Relaxed structures from a DFT study of interstitial Mn in Ga2O3 (C2/m)

They can include metastable forms and reference structures, such as a clean host or a free molecule. Learned potentials proposed many of the starting structures, and made any amorphous part.

A periodic cell (Ga64MnO96, charge +4, atomic moments summing to 2.9 μB), relaxed in r2SCAN:
161
Lattice="0 -12.1589 0 10.8679 0 5.6456 -2.7772 -6.0795 11.2817" pbc="T T T"
O -0.266 -4.407 1.287
O -0.27 -1.663 1.28
O -0.29 -10.67 1.365
O -0.29 -7.561 1.362
Ga 0.673 -12.227 1.629
Ga 0.679 -9.115 1.649
Ga 0.673 -6.005 1.629
Ga 1.983 -3.047 2.1
O 3.559 -10.669 2.207
O 3.56 -7.568 2.206
O 3.408 -4.396 2.157
O 3.409 -1.686 2.155
O 1.163 -12.212 3.402
O 1.191 -9.115 3.405
O 1.158 -6.017 3.403
O 1.094 -3.036 3.591
Ga 4.071 -10.64 3.973
Ga 4.072 -7.59 3.972
Ga 3.939 -4.608 3.974
Ga 3.936 -1.464 3.971
O 4.881 -3.036 4.144
O 5.068 -12.208 4.194
O 5.072 -6.024 4.192
O 5.062 -9.116 4.255
Ga 0.836 -10.635 4.549
Ga 0.835 -7.593 4.549
Ga 6.967 -9.119 4.588
Ga 6.966 -6.107 4.645
Ga 0.741 -13.646 4.671
Ga 6.962 -12.128 4.652
Ga 0.739 -4.584 4.674
Ga 6.55 -3.035 4.84
O 2.67 -13.666 5.297
O 8.827 -12.218 5.309
O 2.72 -10.655 5.255
O 8.835 -9.12 5.287
O 2.72 -7.573 5.254
O 8.827 -6.019 5.308
O 2.669 -4.568 5.296
O 9.01 -3.045 5.364
O 0.646 -12.145 5.981
O 6.782 -10.647 5.997
O 0.673 -9.115 5.959
O 6.784 -7.584 5.997
O 0.645 -6.087 5.982
O 6.741 -4.534 6.012
O 0.62 -3.037 6.045
O 6.74 -1.534 6.011
Ga 2.541 -9.117 6.64
Ga 2.533 -12.15 6.679
Ga 8.678 -10.623 6.69
Ga 8.677 -7.61 6.69
Ga 2.533 -6.084 6.678
Ga 2.51 -3.037 6.701
Ga 8.631 -4.59 6.798
Ga 8.635 -1.483 6.8
O 4.461 -3.036 6.937
O -1.708 -13.678 7.02
O 4.448 -12.143 6.987
O -1.652 -10.64 7.03
O 4.443 -9.115 7.013
O -1.652 -7.603 7.028
O 4.449 -6.088 6.985
O -1.707 -4.564 7.021
Ga -0.726 -15.201 7.329
Ga -0.689 -12.177 7.276
Ga 5.444 -10.628 7.307
Ga -0.65 -9.121 7.28
Ga 5.447 -7.602 7.307
Ga -0.692 -6.067 7.278
Ga 5.383 -13.663 7.371
Ga 5.383 -4.568 7.372
O 2.199 -13.669 7.845
O 2.174 -10.63 7.819
O 8.309 -9.116 7.838
O 2.174 -7.605 7.818
O 2.2 -4.566 7.844
O 8.297 -12.132 7.871
O 8.298 -6.1 7.87
O 8.238 -3.036 7.857
O -0.222 -15.201 9.089
O 5.917 -13.685 9.108
O -0.202 -12.19 9.051
O 5.896 -10.647 9.082
O -0.138 -9.123 9.062
O 5.893 -7.59 9.084
O -0.204 -6.053 9.052
O 5.917 -4.551 9.108
Ga 2.646 -13.688 9.62
Ga 8.776 -12.14 9.649
Ga 2.705 -10.651 9.556
Ga 8.812 -9.115 9.6
Ga 2.708 -7.59 9.555
Ga 8.777 -6.091 9.647
Ga 2.643 -4.554 9.621
Ga 8.738 -3.036 9.643
O 3.649 -15.2 9.912
O 9.739 -13.676 9.895
O 3.643 -12.171 9.939
O 9.794 -10.638 9.904
O 9.793 -7.593 9.904
O 3.641 -6.069 9.941
O 9.738 -4.554 9.898
O 3.633 -9.121 9.981
Ga -0.534 -10.678 10.118
Ga -0.53 -7.566 10.12
Ga -0.589 -16.706 10.236
Ga -0.59 -13.695 10.236
Ga 5.557 -12.165 10.248
Ga 5.579 -9.12 10.225
Ga 5.555 -6.072 10.249
Ga 5.548 -15.198 10.286
O 1.306 -16.729 10.93
O 1.307 -13.673 10.928
O 7.442 -12.169 10.945
O 1.348 -10.625 10.914
O 7.467 -9.12 10.888
O 1.348 -7.621 10.91
O 7.441 -6.072 10.945
O 7.415 -15.2 10.965
Mn -2.773 -9.12 11.268
O -0.907 -9.117 11.548
O -0.748 -15.198 11.639
O -0.738 -12.11 11.613
O 5.416 -10.648 11.632
O 5.415 -7.593 11.636
O -0.737 -6.129 11.614
O 5.368 -13.66 11.672
O 5.368 -4.585 11.673
Ga 1.506 -9.12 12.094
Ga 1.121 -15.199 12.339
Ga 1.121 -12.195 12.272
Ga 7.346 -10.668 12.26
Ga 7.344 -7.575 12.26
Ga 1.117 -6.047 12.278
Ga 7.252 -13.68 12.376
Ga 7.252 -4.565 12.377
O 3.027 -15.203 12.673
O 3.011 -12.118 12.727
O 3.008 -6.132 12.731
O 3.188 -9.125 12.768
Ga 4.132 -10.696 12.94
Ga 4.13 -7.554 12.944
Ga 4.016 -16.729 12.955
Ga 4.018 -13.679 12.954
O 6.999 -9.122 13.352
O 6.894 -15.201 13.52
O 6.925 -12.104 13.524
O 6.928 -6.14 13.524
O 4.524 -16.753 14.721
O 4.526 -13.648 14.721
O 4.656 -10.48 14.761
Ga 6.06 -9.126 14.813
O 4.656 -7.769 14.765
Ga 7.408 -15.204 15.276
Ga 7.42 -12.09 15.295
Ga 7.419 -6.158 15.296
O 8.378 -16.757 15.562
O 8.377 -13.649 15.559
O 8.376 -10.502 15.639
O 8.377 -7.743 15.636

A periodic cell (Ga32MnO48, charge +4, atomic moments summing to 2.9 μB), relaxed in r2SCAN:
81
Lattice="7.5168 1.5199 -5.6385 -6.1282 7.5993 -0.0024 4.7396 7.5993 5.6432" pbc="T T T"
O 3.416 6.102 -5.306
Ga 5.358 3.034 -4.557
Ga 5.316 6.052 -4.554
O 1.173 7.607 -4.409
O 7.271 3.125 -4.312
Ga 2.037 6.048 -3.959
Ga 2.053 9.174 -3.996
O 5.007 7.598 -3.471
O 5.068 1.48 -3.408
O 5.032 4.567 -3.433
O 2.619 2.919 -2.258
O 2.683 6.045 -2.255
O 2.606 9.135 -2.262
O 2.57 12.2 -2.214
O 8.796 7.614 -1.936
Ga 5.522 4.523 -1.666
Ga 5.5 7.601 -1.691
Ga 5.487 10.673 -1.658
Ga -0.617 9.029 -1.635
O 6.455 12.246 -1.461
O 6.455 6.075 -1.364
O 0.367 7.45 -1.363
O 6.456 9.137 -1.385
O 0.333 10.584 -1.355
O 0.371 4.634 -1.347
Ga 2.338 4.465 -1.197
Ga 2.33 7.622 -1.178
Ga 2.24 10.644 -1.085
Ga 2.222 1.479 -1.029
Ga 8.319 6.045 -0.928
Ga 8.317 9.176 -0.935
O 4.14 4.532 -0.379
O 4.135 7.561 -0.376
O 4.121 10.627 -0.379
O -1.772 6.061 -0.328
O -1.989 9.013 -0.349
O 10.222 9.186 -0.311
O 4.098 13.634 -0.336
Mn 0.079 6.048 -0.192
O 1.955 6.056 0.191
O 2.078 2.993 0.288
O -4.091 7.561 0.327
O 2.059 9.117 0.296
O 8.178 7.603 0.45
O 8.185 10.672 0.374
O 2.052 12.129 0.377
Ga 4.061 6.052 0.916
Ga 3.882 9.124 1.014
Ga -2.206 10.611 1.002
Ga 3.981 12.103 1.002
Ga 3.987 15.216 0.995
Ga -2.19 7.614 1.095
O -0.074 4.781 1.298
O -0.072 7.393 1.291
O 5.853 6.027 1.404
O 5.776 9.052 1.404
O -0.314 10.594 1.406
O 5.865 12.104 1.357
Ga 0.77 3.116 1.636
Ga 0.745 9.079 1.629
Ga 6.813 10.57 1.631
Ga 0.699 12.086 1.63
Ga 6.798 7.573 1.656
Ga 1.412 6.14 1.974
O 3.338 4.63 2.102
O 3.297 7.478 2.115
O 3.721 13.663 2.126
O -2.521 9.114 2.2
O 3.581 10.635 2.226
O 1.182 9.128 3.424
O 1.261 12.314 3.441
Ga 2.631 13.656 3.486
O 1.252 14.998 3.462
Ga 3.869 7.666 3.889
Ga -2.252 12.118 3.878
Ga 4.111 10.669 3.993
O -1.307 13.694 4.067
O 5.052 9.064 4.173
Ga 0.847 10.636 4.607
Ga 0.332 13.662 4.808
O 2.739 10.717 5.282

A periodic cell (Ga32MnO48, charge +3, atomic moments summing to 3.9 μB), relaxed in r2SCAN:
81
Lattice="7.5168 1.5199 -5.6385 -6.1282 7.5993 -0.0024 4.7396 7.5993 5.6432" pbc="T T T"
O 3.397 6.093 -5.275
Ga 5.279 3.019 -4.555
Ga 5.301 6.094 -4.544
O 7.382 3.221 -4.388
O 1.129 7.682 -4.296
Ga 2.048 6.143 -3.951
Ga 2.153 9.182 -4.005
Ga 8.639 4.573 -3.715
O 4.997 4.559 -3.452
O 5.031 1.526 -3.428
O 5.019 7.588 -3.425
O 2.702 3.02 -2.199
O 2.633 6.101 -2.233
O 8.716 7.585 -2.21
O 2.577 9.159 -2.22
O 2.729 12.166 -1.989
Ga 5.491 4.557 -1.675
Ga -0.608 9.088 -1.66
Ga 5.346 10.597 -1.717
Ga -0.613 6.002 -1.64
Ga 5.506 7.612 -1.648
O 6.283 12.17 -1.483
O 0.403 4.454 -1.407
O 6.49 6.076 -1.401
O 0.35 7.551 -1.365
O 6.487 9.166 -1.425
O 0.358 10.638 -1.406
Ga 2.354 1.449 -1.121
Ga 2.342 4.59 -1.108
Ga 2.255 7.606 -1.072
Ga 8.379 9.097 -1.034
Ga 8.349 6.115 -0.945
Ga 2.225 10.606 -0.947
Ga 7.938 12.143 -0.74
O 4.166 4.556 -0.359
O -1.987 5.976 -0.351
O 4.141 7.597 -0.369
O -1.954 9.079 -0.361
O 10.26 9.198 -0.367
Mn 0.005 3.014 -0.303
O 4.125 10.597 -0.331
O 4.123 13.734 -0.308
O 2.097 3.025 0.335
O 2.08 6.079 0.321
O -4.034 7.566 0.319
O 8.209 7.618 0.374
O 2.059 9.094 0.369
O 8.124 10.615 0.385
O 2.063 12.158 0.423
Ga 3.927 6.086 1.046
Ga -2.174 7.577 1.032
Ga 3.994 9.067 1.007
Ga -2.132 10.625 0.986
Ga 3.998 12.179 1.006
Ga 3.968 15.197 1.084
O -0.133 4.388 1.259
O 5.911 12.172 1.301
O 5.83 6.063 1.395
O -0.279 7.535 1.397
O 5.874 9.072 1.379
O -0.279 10.599 1.368
Ga 0.763 6.028 1.638
Ga 0.683 9.058 1.614
Ga 0.662 12.144 1.629
Ga 6.864 7.565 1.666
Ga 6.77 10.612 1.752
O -2.638 9.118 2.149
O 3.713 10.626 2.132
O 3.469 4.531 2.159
O 3.581 7.609 2.222
O 3.662 13.646 2.231
O 1.24 9.247 3.424
O 1.235 11.999 3.435
O 1.272 15.111 3.415
Ga 2.575 10.627 3.456
Ga -2.18 12.22 3.925
Ga 4.127 7.638 3.98
O 5.16 9.16 4.245
O -1.046 13.657 4.204
Ga 0.847 13.662 4.616
O 2.693 10.63 5.31

A periodic cell (Ga32MnO48, charge +4, net moment 3 μB), relaxed in HSE06:
81
Lattice="7.5168 1.5199 -5.6385 -6.1282 7.5993 -0.0024 4.7396 7.5993 5.6432" pbc="T T T"
O 3.448 6.009 -5.277
Ga 5.292 2.935 -4.64
Ga 5.301 6.12 -4.621
O 7.336 3.169 -4.379
O 1.196 7.694 -4.275
Ga 2.251 9.203 -3.972
Ga 2.083 6.141 -3.941
O 5.047 1.501 -3.446
O 5.25 4.526 -3.431
O 5.028 7.559 -3.443
Ga 7.268 4.532 -3.048
O 2.788 3.068 -2.252
O 2.652 6.07 -2.211
O 8.676 7.526 -2.181
O 2.57 9.16 -2.176
O 2.616 12.146 -2.041
Ga 5.513 7.558 -1.67
Ga -0.591 9.084 -1.676
Ga 5.342 10.547 -1.712
Ga -0.586 5.991 -1.612
Ga 5.225 4.502 -1.54
O 6.455 5.935 -1.515
O 0.349 10.712 -1.532
O 6.237 12.144 -1.492
O 0.36 7.552 -1.358
O 6.483 9.115 -1.405
O 0.378 4.409 -1.289
Ga 2.409 1.493 -1.143
Ga 2.283 4.574 -1.085
Ga 8.379 9.05 -1.054
Ga 2.266 7.6 -1.044
Ga 8.398 6.063 -0.897
Ga 2.281 10.612 -0.898
Ga 7.889 12.13 -0.822
O -1.991 5.982 -0.378
O 4.167 7.578 -0.363
O -1.934 9.096 -0.373
O 10.261 9.153 -0.396
O -1.735 2.996 -0.334
O 4.15 10.596 -0.314
O 4.143 13.703 -0.28
O 4.04 4.523 -0.239
Mn 0.177 2.99 -0.121
O 1.969 2.994 0.196
O 2.085 6.092 0.348
O -3.995 7.558 0.326
O 8.223 7.581 0.376
O 2.063 9.109 0.386
O 8.18 10.66 0.355
O 2.074 12.136 0.468
Ga -2.126 7.569 1.02
Ga 4.029 9.069 1.024
Ga 3.929 6.104 1.108
Ga -2.278 10.614 1.131
Ga 4.03 12.159 1.052
Ga 4.02 15.163 1.107
O -0.192 4.374 1.264
O -0.323 10.586 1.34
O 5.944 12.174 1.311
O 5.859 6.044 1.361
O -0.24 7.492 1.416
O 5.913 9.084 1.393
Ga 0.658 9.058 1.607
Ga 0.644 12.103 1.647
Ga 0.807 5.968 1.665
Ga 6.871 7.553 1.655
Ga 6.814 10.62 1.726
O 3.515 4.574 2.202
O -2.59 9.053 2.157
O 3.737 10.614 2.153
O 3.647 7.633 2.258
O 3.726 13.629 2.26
O 1.249 9.259 3.431
O 1.236 15.132 3.412
Ga 2.631 10.597 3.497
O 1.25 11.945 3.46
Ga 4.177 7.654 4.016
Ga -2.179 12.224 3.955
O -1.029 13.652 4.231
O 5.171 9.205 4.352
Ga 0.856 13.687 4.613

A periodic cell (Ga32MnO48, charge +3, net moment 4 μB), relaxed in HSE06:
81
Lattice="7.5168 1.5199 -5.6385 -6.1282 7.5993 -0.0024 4.7396 7.5993 5.6432" pbc="T T T"
O 3.379 6.075 -5.262
Ga 5.296 3.075 -4.688
Ga 5.267 6.071 -4.565
O 7.165 3.044 -4.237
O 1.035 7.604 -4.245
Ga 8.121 4.593 -3.977
Ga 2.011 6.07 -3.991
Ga 2.022 9.125 -3.966
O 4.807 1.513 -3.645
O 4.96 4.521 -3.412
O 4.901 7.577 -3.406
O 2.606 3.046 -2.156
O 2.474 6.101 -2.209
O 8.576 7.632 -2.229
O 2.496 9.123 -2.183
O 2.463 12.151 -2.203
Ga -1.1 9.109 -1.928
Ga 5.475 7.543 -1.687
Ga 5.491 10.664 -1.747
Ga 5.368 4.499 -1.626
Ga -0.763 6.13 -1.633
O 0.271 4.624 -1.389
O 6.381 12.2 -1.375
O 6.382 6.002 -1.341
O 0.125 7.773 -1.254
O 6.351 9.11 -1.306
O 0.126 10.459 -1.241
Ga 8.284 6.086 -1.079
Ga 2.213 7.591 -1.089
Ga 2.238 10.661 -1.078
Ga 2.132 1.533 -0.992
Ga 2.169 4.584 -1.039
Ga 8.265 9.1 -1.006
O 4.123 7.595 -0.364
O -2.098 9.134 -0.358
O 10.196 9.118 -0.417
O 4.135 10.652 -0.381
O 4.048 13.659 -0.373
O 4.025 4.599 -0.328
O -2.089 6.078 -0.33
O 8.136 7.546 0.32
Mn -0.013 9.143 0.303
O 2.035 9.132 0.349
O 8.136 10.68 0.341
O 1.956 3.08 0.37
O 1.989 6.188 0.357
O -4.162 7.605 0.367
O 2.003 12.077 0.381
Ga 4.32 9.135 0.741
Ga 3.89 6.09 1.027
Ga 3.882 12.184 1.042
Ga 3.909 15.161 0.952
Ga -2.344 7.567 1.107
Ga -2.358 10.71 1.122
O -0.343 4.61 1.366
O 5.787 6.094 1.43
O -0.408 7.705 1.387
O -0.427 10.598 1.379
O 5.776 12.116 1.424
O 5.974 9.107 1.466
Ga 0.607 6.164 1.635
Ga 6.909 7.535 1.711
Ga 6.904 10.678 1.715
Ga 0.606 12.112 1.659
O 3.486 4.643 2.231
O 3.512 7.765 2.22
O -2.683 9.138 2.197
Ga 2.187 9.135 2.191
O 3.51 10.507 2.235
O 3.561 13.693 2.217
O 1.133 12.144 3.419
O 1.052 9.133 3.512
O 1.234 15.22 3.477
Ga 4.082 7.611 4.023
Ga 4.066 10.696 4.043
Ga -2.117 12.19 3.981
O 5.019 9.154 4.282
O -1.096 13.692 4.253
Ga 0.745 10.688 4.636
Ga 0.81 13.668 4.592
O 2.684 10.661 5.277

A periodic cell (Ga32MnO48, charge +2, net moment 5 μB), relaxed in HSE06:
81
Lattice="7.5168 1.5199 -5.6385 -6.1282 7.5993 -0.0024 4.7396 7.5993 5.6432" pbc="T T T"
O 3.436 6.094 -5.28
Ga 5.373 6.02 -4.738
Ga 5.317 3.067 -4.565
O 7.216 3.046 -4.27
O 1.058 7.579 -4.313
Ga 2.001 6.031 -4.09
Ga 8.253 4.528 -3.975
Ga 2.017 9.107 -4.044
O 4.956 1.524 -3.472
O 5.269 7.6 -3.523
O 4.998 4.614 -3.444
O 2.483 6.068 -2.297
O 2.558 3.023 -2.226
Mn 3.874 7.505 -2.227
O 8.424 7.593 -2.243
O 2.478 9.029 -2.224
O 2.586 12.105 -2.209
Ga 6.507 7.619 -2.146
Ga 5.438 4.572 -1.667
Ga -0.74 6.032 -1.738
Ga -0.754 9.15 -1.709
Ga 5.402 10.637 -1.662
O 0.287 4.546 -1.402
O 0.173 7.591 -1.388
O 0.283 10.632 -1.407
O 6.404 12.159 -1.394
O 6.486 6.029 -1.302
O 6.487 9.197 -1.296
Ga 2.189 1.513 -1.075
Ga 2.209 4.531 -1.107
Ga 8.393 5.961 -0.968
Ga 2.181 10.62 -1.045
Ga 8.393 9.239 -0.933
Ga 1.901 7.661 -0.748
O 4.076 4.588 -0.401
O -2.033 6.061 -0.404
O -2.055 9.131 -0.386
O 10.228 9.113 -0.378
O 4.054 10.582 -0.383
O 4.093 13.674 -0.406
O 3.929 7.609 -0.281
O 2.044 3.027 0.344
O 2.013 6.035 0.271
O 8.178 7.601 0.341
O -4.077 7.557 0.384
O 1.927 9.173 0.396
O 8.188 10.687 0.399
O 2.04 12.115 0.374
Ga -2.154 7.654 0.907
Ga 3.972 6.098 1.008
Ga 3.934 9.075 1.047
Ga 3.911 12.094 1.046
Ga 3.906 15.19 1.023
Ga -2.237 10.659 1.053
O 5.803 12.1 1.323
O -0.261 4.532 1.386
O 5.847 6.077 1.374
O -0.249 7.577 1.379
O 5.833 9.093 1.383
O -0.34 10.663 1.377
Ga 0.767 6.034 1.537
Ga 6.839 7.59 1.647
Ga 0.633 9.16 1.739
Ga 6.812 10.607 1.658
Ga 0.686 12.157 1.666
O 3.569 13.648 2.145
O 3.524 4.597 2.172
O 3.522 7.566 2.216
O -2.516 9.079 2.184
O 3.579 10.591 2.192
O 1.166 12.162 3.429
O 1.171 15.196 3.427
O 1.182 9.154 3.464
Ga -2.086 12.159 3.929
Ga 4.05 7.585 3.96
Ga 4.054 10.608 3.955
O 5.036 9.097 4.279
O -1.095 13.667 4.254
Ga 0.796 10.672 4.585
Ga 0.802 13.683 4.567
O 2.713 10.632 5.256

A periodic cell (Ga32MnO48, charge +1, net moment 4 μB), relaxed in HSE06:
81
Lattice="7.5168 1.5199 -5.6385 -6.1282 7.5993 -0.0024 4.7396 7.5993 5.6432" pbc="T T T"
O 3.433 6.123 -5.27
Ga 5.294 3.029 -4.597
Ga 5.293 6.124 -4.613
O 1.039 7.508 -4.345
O 7.194 3.031 -4.241
Ga 1.976 9.034 -4.115
Ga 2.099 6.055 -3.967
O 4.916 1.473 -3.484
O 4.921 4.585 -3.498
O 4.986 7.622 -3.434
O 8.768 4.827 -2.425
O 2.616 8.837 -2.411
O 2.598 3.028 -2.185
O 2.553 6.026 -2.197
O 8.723 7.621 -2.218
Mn 3.246 10.628 -2.163
Ga 5.274 4.614 -1.721
Ga -0.71 6.054 -1.672
Ga 5.427 7.595 -1.664
Ga -0.861 9.036 -1.703
Ga 5.78 10.65 -1.535
O 0.282 4.535 -1.402
O 6.391 6.048 -1.409
O 0.254 7.6 -1.399
O 0 10.624 -1.432
O 6.533 12.263 -1.376
O 6.522 9.035 -1.346
Ga 8.31 6.099 -1.089
Ga 2.176 7.552 -1.075
Ga 2.174 1.525 -1.035
Ga 2.177 4.542 -1.033
Ga 8.407 9.091 -1.02
Ga 1.599 10.639 -0.548
O -2.043 6.111 -0.366
O 4.082 7.622 -0.371
O 10.248 9.114 -0.359
O 4.32 10.632 -0.358
O 4.077 13.626 -0.381
O 4.053 4.59 -0.335
O -2.072 9.104 -0.288
O 2.03 3.029 0.346
O -4.113 7.62 0.346
O 8.177 7.562 0.342
O 2.015 6.081 0.355
O 1.984 9.045 0.413
O 8.167 10.639 0.364
O 1.975 12.224 0.418
Ga 3.914 6.101 1.043
Ga 3.978 9.117 1.005
Ga -2.177 10.66 1.034
Ga 3.967 12.141 1.016
Ga 3.895 15.136 1.035
Ga -2.208 7.598 1.055
O -0.343 4.626 1.291
O -0.194 10.647 1.296
O 5.826 6.128 1.379
O -0.312 7.603 1.398
O 5.868 9.12 1.399
O 5.866 12.138 1.38
Ga 0.596 3.103 1.518
Ga 0.693 6.092 1.667
Ga 6.86 7.614 1.667
Ga 6.859 10.633 1.695
Ga 0.681 9.077 1.755
Ga 0.652 12.231 1.761
O 3.558 10.623 2.147
O 3.678 4.562 2.193
O 3.567 7.623 2.183
O 3.572 13.631 2.196
O -2.454 9.148 2.322
O 1.197 15.223 3.439
O 1.141 9.135 3.494
O 1.218 12.199 3.471
Ga 4.041 7.61 3.946
Ga 4.017 10.634 3.923
Ga -2.092 12.188 3.982
O -1.088 13.704 4.249
O 5.017 9.132 4.261
Ga 0.883 10.69 4.641
Ga 0.82 13.713 4.6
O 2.725 10.643 5.27

A periodic cell (Ga32MnO48, charge +5, net moment 2 μB), relaxed in HSE06:
81
Lattice="7.5168 1.5199 -5.6385 -6.1282 7.5993 -0.0024 4.7396 7.5993 5.6432" pbc="T T T"
O 3.417 6.112 -5.284
Ga 1.497 8.99 -5.153
Ga 5.218 3.051 -4.449
Ga 5.181 6.185 -4.446
O 7.326 3.092 -4.251
O 0.99 7.578 -4.156
Ga 2.068 6.124 -3.965
Mn 3.01 10.747 -3.604
O 4.937 1.524 -3.351
O 4.915 4.592 -3.378
O 4.901 7.725 -3.387
O 2.634 9.362 -2.448
O 2.665 11.931 -2.318
O 2.524 6.101 -2.194
O 2.535 3.017 -2.146
O 8.81 7.622 -2.127
Ga 5.481 7.61 -1.656
Ga 5.52 4.565 -1.649
Ga -0.669 5.999 -1.57
Ga -0.659 9.088 -1.595
Ga 5.501 10.666 -1.569
O 6.491 6.094 -1.357
O 6.468 9.137 -1.359
O 0.326 10.616 -1.378
O 0.306 7.543 -1.329
O 6.454 12.193 -1.346
O 0.263 4.367 -1.188
Ga 2.26 1.494 -1.057
Ga 2.311 4.585 -1.133
Ga 8.376 6.116 -1.011
Ga 8.339 9.123 -0.98
Ga 2.151 7.461 -0.893
Ga 2.155 10.692 -0.883
O 4.122 4.516 -0.352
O 4.079 7.586 -0.425
O 4.105 10.601 -0.375
O -2.069 6.13 -0.323
O -2.005 9.128 -0.266
O 4.092 13.636 -0.336
O -1.851 3.041 -0.24
O 10.43 9.152 -0.234
O 2.033 9.079 0.265
O 2.044 12.195 0.332
O 2.035 5.957 0.375
O 8.21 7.633 0.412
O 8.187 10.648 0.389
Ga 0.089 3.284 0.539
O -4.186 7.877 0.514
O 1.945 2.874 0.566
Ga 3.983 9.094 0.912
Ga 3.976 6.027 1.024
Ga -2.081 7.585 1.036
Ga 3.97 12.165 1.032
Ga -2.054 10.694 1.053
Ga 3.839 15.126 1.234
O 5.863 6.073 1.429
O 5.841 9.116 1.408
O -0.2 10.595 1.421
O 5.849 12.16 1.44
O -0.432 4.689 1.508
O -0.217 7.608 1.466
Ga 6.831 7.604 1.685
Ga 0.822 9.098 1.727
Ga 6.82 10.637 1.698
Ga 0.735 12.153 1.676
Ga 0.756 6.056 1.759
O 3.495 7.586 2.05
O 3.499 10.597 2.07
O 3.694 4.564 2.24
O -2.636 9.157 2.275
O 3.566 13.574 2.311
O 1.33 9.111 3.514
O 1.229 12.087 3.45
O 1.166 15.18 3.474
Ga 3.871 7.625 3.769
Ga 3.878 10.541 3.788
Ga -2.068 12.199 4.033
O 4.954 9.08 4.292
O -1.112 13.823 4.429
Ga 0.909 13.603 4.488
Ga 0.804 10.622 4.646

A periodic cell (Ga32MnO48, charge +7), relaxed in HSE06:
81
Lattice="7.5168 1.5199 -5.6385 -6.1282 7.5993 -0.0024 4.7396 7.5993 5.6432" pbc="T T T"
Ga 5.415 3.033 -4.662
Ga 5.378 6.017 -4.677
O 1.151 7.466 -4.413
O 7.269 3.015 -4.27
Ga 2.132 9.072 -4.041
Ga 2.337 6.057 -3.775
O 4.816 4.534 -3.557
O 4.857 7.524 -3.587
O 4.916 1.606 -3.477
O 4.714 10.92 -3.043
O 8.749 7.497 -2.238
O 2.479 9.152 -2.239
O 2.684 12.154 -2.217
O 2.691 6.111 -2.057
Mn 4.552 12.169 -2.126
O 2.642 3.062 -2.041
Ga 5.376 4.61 -1.801
Ga -0.636 6.052 -1.751
Ga 5.369 7.652 -1.823
Ga -0.644 9.11 -1.747
O 6.51 9.06 -1.57
O 6.359 6.112 -1.503
O 0.337 4.549 -1.396
O 0.313 7.585 -1.448
O 0.212 10.693 -1.384
O 6.13 12.125 -1.365
Ga 8.428 9.046 -1.196
Ga 2.174 1.445 -1.083
Ga 8.191 6.133 -0.998
Ga 2.186 7.672 -1.045
Ga 2.094 10.596 -1.008
Ga 2.174 4.613 -0.937
O -2.056 5.953 -0.509
Ga 5.969 10.353 -0.459
O 4.14 10.841 -0.476
O 4.157 13.435 -0.489
O 4.111 7.779 -0.403
O -1.981 9.008 -0.401
O 10.224 9.104 -0.36
Ga 5.994 13.866 -0.398
O 4.146 4.657 -0.34
O 7.909 10.67 0.183
O 7.949 13.623 0.18
O -4.025 7.646 0.329
O 8.17 7.589 0.315
O 1.959 12.162 0.277
O 2.095 6.083 0.414
O 1.982 9.169 0.364
O 2.18 3.06 0.46
Ga -2.032 10.613 0.532
Ga 4.006 6.299 0.828
Ga -2.158 7.367 0.787
Ga 3.844 12.18 1.057
Ga 3.814 15.286 1.13
Ga 3.786 9.128 1.163
O 5.866 9.321 1.232
O 5.806 6.125 1.323
O -0.359 7.55 1.334
O -0.271 4.523 1.35
O 5.94 12.227 1.359
O -0.45 10.624 1.459
Ga 0.703 3.016 1.569
Ga 6.779 7.675 1.566
Ga 0.586 9.092 1.641
Ga 0.608 12.161 1.576
Ga 0.704 6.062 1.657
Ga 7.023 10.762 1.868
O 3.577 13.71 2.137
O 3.596 7.59 2.182
O 3.587 10.68 2.182
O -2.782 11.913 2.641
O 1.144 12.082 3.321
O 1.186 15.245 3.313
O 1.19 9.098 3.362
Ga 4.11 10.626 3.944
Ga 4.052 7.546 3.951
O -1.017 13.673 4.131
O 5.043 9.089 4.226
Ga 0.883 13.672 4.332
Ga 0.992 10.603 4.48
O 2.739 10.603 5.256

A periodic cell (Ga32MnO48, charge +6, net moment 1 μB), relaxed in HSE06:
81
Lattice="7.5168 1.5199 -5.6385 -6.1282 7.5993 -0.0024 4.7396 7.5993 5.6432" pbc="T T T"
O 3.426 6.115 -5.287
Ga 1.459 8.968 -5.173
Ga 5.206 3.063 -4.451
Ga 5.199 6.182 -4.441
O 7.356 3.085 -4.247
O 0.983 7.571 -4.147
Ga 2.074 6.124 -3.97
Mn 3.038 10.657 -3.698
O 4.918 4.597 -3.375
O 4.916 7.733 -3.398
O 4.944 1.547 -3.336
O 2.626 9.381 -2.428
O 2.653 11.948 -2.401
O 2.542 3.015 -2.161
O 2.538 6.104 -2.201
O 8.809 7.642 -2.089
Ga 5.47 7.623 -1.661
Ga 5.512 4.581 -1.643
Ga -0.656 5.997 -1.571
Ga -0.643 9.101 -1.587
Ga 5.513 10.666 -1.576
Ga 5.437 13.727 -1.602
O 6.488 6.108 -1.355
O 6.469 9.143 -1.353
O 0.354 10.64 -1.411
O 6.448 12.2 -1.356
O 0.311 7.548 -1.33
O 0.273 4.361 -1.203
Ga 2.321 4.586 -1.158
Ga 2.267 1.498 -1.078
Ga 8.338 9.158 -0.979
Ga 8.323 6.229 -0.871
Ga 2.151 7.445 -0.89
Ga 2.134 10.651 -0.824
O 4.121 4.502 -0.353
O 4.074 7.594 -0.43
O 4.067 10.63 -0.431
O -2.053 6.127 -0.322
O -1.996 9.112 -0.265
O 4.068 13.623 -0.346
O -1.827 3.039 -0.232
O 10.43 9.163 -0.221
O 2.034 9.064 0.279
O 2.027 12.207 0.32
O 2.041 5.938 0.374
O 8.182 10.657 0.385
O 1.947 2.827 0.549
Ga 0.087 3.278 0.495
O 8.199 7.66 0.466
O -4.209 7.865 0.536
Ga 3.979 9.087 0.907
Ga 3.962 6.014 1.032
Ga -2.008 7.565 1.026
Ga -2.041 10.688 1.044
Ga 3.971 12.183 1.029
Ga 3.832 15.146 1.291
O 5.85 6.066 1.427
O 5.826 9.124 1.4
O -0.19 10.583 1.407
O 5.848 12.166 1.426
O -0.402 4.654 1.529
O -0.177 7.588 1.48
Ga 6.789 7.607 1.715
Ga 0.834 9.09 1.746
Ga 6.81 10.641 1.69
Ga 0.729 12.149 1.682
Ga 0.783 6.025 1.787
O 3.484 7.581 2.047
O 3.497 10.603 2.041
O 3.672 4.543 2.243
O -2.636 9.144 2.261
O 3.554 13.574 2.317
O 1.235 12.084 3.449
O 1.349 9.133 3.524
O 1.156 15.172 3.491
Ga 3.854 7.629 3.764
Ga 3.868 10.538 3.766
O 4.949 9.081 4.282
O -1.121 13.827 4.43
Ga 0.918 13.589 4.495
Ga 0.793 10.637 4.65
